Computed properties of TiMo2CN2 (P-3m1)

This crystal was built from TiNb2CN2 (P-3m1; itself made from NbN by substitution) by replacing Nb by Mo.

How was it computed?
The geometry is from PBEsol (VASP, 520 eV cutoff) under symmetry constraints. Values from the machine-learned potential PET-OMat-S follow a separate relaxation.

Computing times, on virtual CPUs of a shared server
Method | k-points | One run
PBEsol (VASP) | 14×14×5 | 68 s on 1 CPU
r2SCAN+rVV10 (VASP) | 14×14×5 | 8.2 min on 1 CPU
PET-OMat-S | n/a | under 1 s on 1 CPU
One run is the wall time to compute the 6-atom cell from scratch, at fixed geometry with those k-points, plus any analysis of its bands, orbitals and charges, which differs between methods.

A machine-learned potential finds that this structure, once disturbed, distorts and gains at least 67 meV per atom. The formation energy's elemental references include diamond-cubic C. The plasma energy is the unscreened one, from the bands' slopes on the Fermi surface, which was sampled on a fine grid of its own, and not on the k-mesh. It is not the plasmon's energy, which is shifted by transitions between bands. Among metals that have been measured, Drude fits to optical data mostly come within 10% of such values for simple and noble metals. They are up to about 40% lower for transition metals and their compounds, and lower still for strongly correlated ones. The mean over directions is a root mean square, and can be far from the value in any one direction: here the values in the basal plane and along c differ by a factor of up to 1.5. The product ρλ of resistivity and mean free path follows from the Fermi surface alone, which was sampled on a fine grid of its own, and not on the k-mesh. It assumes one mean free path λ for all electrons, and gives neither ρ nor λ by itself. The smaller it is, the less resistivity a thin film's or wire's surfaces add. As a guide to real films it is rough: among metals that have been measured, fits to resistivity against thickness match it for some, and are larger for most, at times tenfold. The mean over directions is a harmonic one, and can be far from the value in any one direction: here the values in the basal plane and along c differ by a factor of up to 2.1.

What does the calculation predict?
Formation energy (eV/atom): PBEsol gives −0.743, PET-OMat-S gives −0.597
Volume per atom (Å³): PBEsol gives 9.77, PET-OMat-S gives 10.00
Drude plasma energy (mean over directions), in eV: PBEsol gives 5.98
Resistivity times mean free path, ρλ (mean over directions), in 10⁻¹⁶ Ω m²: PBEsol gives 7.80

It has no band gap in PBEsol, and the states at the Fermi level are mainly Mo d and Ti d.

What is known of its stability?
At 0 K, PET-OMat-S finds it unstable, with imaginary vibration at the zone centre (down to 35i cm⁻¹).

Where are the atoms?
The crystal is trigonal (P-3m1). Its primitive cell in POSCAR format:
TiMo2CN2
1.0
3.0058 0 0
-1.5029 2.6031 0
0 0 7.4933
C N Ti Mo
1 2 1 2
Direct
0 0 0.5
0.6667 0.3333 0.8453
0.3333 0.6667 0.1547
0 0 0
0.6667 0.3333 0.3272
0.3333 0.6667 0.6728